Orthorhombic Li3SbO4 from first principles

This crystal was built from Li3VO4 (Pmn21) by replacing V by Sb.

How was it computed?
Structure relaxed by PBE in the program VASP. Also run on that structure: the hybrid HSE06 (VASP) and r2SCAN (VASP). Relaxed separately: the machine-learned potential MACE-MPA-0.

Computing times, on virtual CPUs of a shared server
Method | k-points | One run
PBE (VASP) | 4×5×5 | 3.3 min on 1 CPU
r2SCAN (VASP) | 4×5×5 | 3.7 min on 2 CPUs
HSE06 (VASP) | 2×3×3 | 3.1 min on 4 CPUs
MACE-MPA-0 | n/a | under 1 s on 1 CPU
One run is the wall time to compute the 16-atom cell from scratch, at fixed geometry with those k-points, plus any analysis of its bands, orbitals and charges, which differs between methods.

Where are the atoms?
data_Li3SbO4
_symmetry_space_group_name_H-M 'Pmn21'
_symmetry_Int_Tables_number 31
_cell_length_a 6.528
_cell_length_b 5.633
_cell_length_c 5.139
_cell_angle_alpha 90
_cell_angle_beta 90
_cell_angle_gamma 90
loop_
_atom_site_label
_atom_site_fract_x
_atom_site_fract_y
_atom_site_fract_z
Li1 0.249 0.6623 0.0074
Li2 0 0.822 0.5063
O1 0.239 0.3271 0.1213
O2 0 0.1686 0.6295
O3 0 0.8425 0.12
Sb1 0 0.1639 0.0026

Li has 4 O at 1.98 to 2.05 Å; Sb has 4 O at 1.91 to 1.92 Å.

What is known of its stability?
At 0 K, MACE-MPA-0 finds no imaginary vibration in a supercell of 32 atoms.

What does the calculation predict?
Band gap (eV): PBE gives 2.73, HSE06 gives 4.38, r2SCAN gives 3.28
Formation energy (eV/atom): PBE gives −1.842
Volume per atom (Å³): PBE gives 11.81, MACE-MPA-0 gives 12.06
Bulk modulus (GPa): MACE-MPA-0 gives 61
Harmonic-mean electron mass (m_e): PBE gives 0.542, r2SCAN gives 0.565
Harmonic-mean hole mass (m_e): PBE gives 1.22, r2SCAN gives 1.27

In PBE the gap is direct; the valence edge is mainly O p.

What has been measured?
A sample of this composition has been made, with a cell that fits P2/c (Skakle et al., 1996).